Orthorhombic ZrTiCu2 from first principles

The starting structure is that of CuZr (P2_1/m), with half of the Zr replaced by Ti in one ordered arrangement.

Method
PBEsol: plane-wave DFT (GPAW), gave the structure
PET-OMAD-S: machine-learned potential, relaxed for itself

Computing times, on virtual CPUs of a shared server
Method | k-points | One run
PBEsol (GPAW) | 12×9×12 | 4.1 min on 2 CPUs
PET-OMAD-S | n/a | under 1 s on 1 CPU
One run is the wall time to compute the 4-atom cell from scratch, at fixed geometry with those k-points, plus any analysis of its bands, orbitals and charges, which differs between methods.

A machine-learned potential finds that this structure, once disturbed, distorts and gains at least 8 meV per atom. The density of states is a broadened average over interpolated bands, and can be 20% or more from the value at the Fermi level itself. The Fermi velocity is from interpolated bands, which at times puts it 10 to 20% too low. The k-mesh alone can make changes of about 3% in the density of states, so its trend here is hardly resolved.

Structure
{"space_group": "Amm2 (No. 38)", "abc_angstrom": [4.035, 3.023, 10.208], "angles": [90, 90, 90], "sites": [["Ti", "2b", 0.5, 0, 0.8484], ["Cu", "2b", 0.5, 0, 0.5661], ["Cu", "2a", 0, 0, 0.4261], ["Zr", "2a", 0, 0, 0.1594]]}

Properties
Property | PBEsol | PET-OMAD-S
Formation energy (eV/atom) | −0.068 | −0.078
Volume per atom (Å³) | 15.56 | 15.41
Bulk modulus (GPa) | n/a | 123
Density of states at E_F (states/eV per atom) | 1.17 | n/a
Mean Fermi velocity (10⁵ m/s) | 1.9 | n/a

It has no band gap in PBEsol, and the states at the Fermi level are mainly Ti d and Zr d.

Stability
At 0 K, PET-OMAD-S finds a vibration that is very soft or unstable.